Magnetic moments of SrLa2MnO5 (I4/mcm)

The starting structure is that of BaLa2ZnO5 (I4/mcm), with Zn replaced by Mn, and Ba replaced by Sr.

VASP relaxed the atoms and the lattice in PBE+U, with PBE PAW potentials (O, Mn_pv, Sr_sv, La), a 520 eV cutoff, Gaussian smearing of 0.05 eV, U = 3.9 eV on Mn d and 5×5×5 k-points along the computed cell's own vectors. r2SCAN was run once at that geometry, with no U, from the same starting spins. The spins are collinear and spin–orbit coupling is left out, so no moment has an orbital part. An atom's moment is the part within a sphere round it, so the atoms' moments needn't add up to the cell's. In a test, such moments on V to Ni lay typically 0.2 to 0.4 μB from measured ordered moments. In a test, a search of spin orders like the one below ended with antiparallel spins for three in four known antiferromagnets, and with parallel ones for seven in eight ferromagnets.

Computing times, on virtual CPUs of a shared Intel Xeon server
Method | k-points | Work | Runs | Total CPU time
PBE+U (VASP) | 5×5×5 | 1 cell of 18 atoms, relaxed | 5 | 2.3 h
r2SCAN (VASP) | 5×5×5 | 1 cell of 18 atoms, fixed geometry | 1 | 64 min
A total includes any relaxation, mostly from another method's geometry, and further runs for band edges, spin states, other properties or references, whose cells and meshes can differ.

The PBE+U formation energy is against the pure elements, each relaxed by the same method but with no U on Mn. It includes the fitted corrections of Wang et al. (2021) that the Materials Project uses: −0.687 eV for each O and −1.668 eV for each Mn. In a test on known compounds, such values lay typically 0.05 eV per atom from measured enthalpies, and over 0.18 in one case of ten. It doesn't show whether the crystal is stable against other compounds.

The crystal is tetragonal (I4/mcm). Its 18-atom cell in JSON:
{"lattice_angstrom": [[-3.4477, 3.4477, 5.8899], [3.4477, -3.4477, 5.8899], [3.4477, 3.4477, -5.8899]], "species": ["O", "O", "O", "O", "O", "O", "O", "O", "O", "O", "Mn", "Mn", "Sr", "Sr", "La", "La", "La", "La"], "fractional": [[0.2864, 0.7864, 0.8049], [0.0185, 0.5185, 0.8049], [0.7136, 0.2136, 0.1951], [0.2136, 0.0185, 0.5], [0.5185, 0.7136, 0.5], [0.7864, 0.9815, 0.5], [0.4815, 0.2864, 0.5], [0.9815, 0.4815, 0.1951], [0.0, 0.0, 0.0], [0.5, 0.5, 0.0], [0.25, 0.75, 0.5], [0.75, 0.25, 0.5], [0.75, 0.75, 0.0], [0.25, 0.25, 0.0], [0.3254, 0.8254, 0.1508], [0.8254, 0.6746, 0.5], [0.1746, 0.3254, 0.5], [0.6746, 0.1746, 0.8492]]}

Spin moments in μB, in the same order of atoms:
PBE+U: 0.03 −0.03 −0.03 0.03 0.03 −0.03 −0.03 0.03 0.00 0.00 4.44 −4.44 0.00 0.00 0.00 0.00 0.00 0.00
r2SCAN: 0.06 −0.06 −0.06 0.06 0.06 −0.06 −0.06 0.06 0.00 0.00 4.29 −4.29 0.00 0.00 0.00 0.00 0.00 0.00

Net spin moment of the 18-atom cell: PBE+U gives 0.00 μB, r2SCAN gives 0.00 μB
Formation energy: PBE+U gives −3.189 eV/atom
Volume: PBE+U gives 15.56 Å³ per atom

In PBE+U the state given has antiparallel spins that cancel, and a gap at the computed k-points. Its spins started with sizes of 5 μB on Mn. The crystal was first relaxed from a start with parallel spins, and one other pattern of signs was then tried at that geometry. That lay 11 meV per atom of Mn below the first state, so it was relaxed in its turn and is the one given. The first had parallel spins, with a net moment of 10.00 μB for this cell. An order that wasn't tried may lie lower. The relaxation kept the symmetry of the atoms and their starting spins. Any distortions of under 0.02 Å were then averaged out.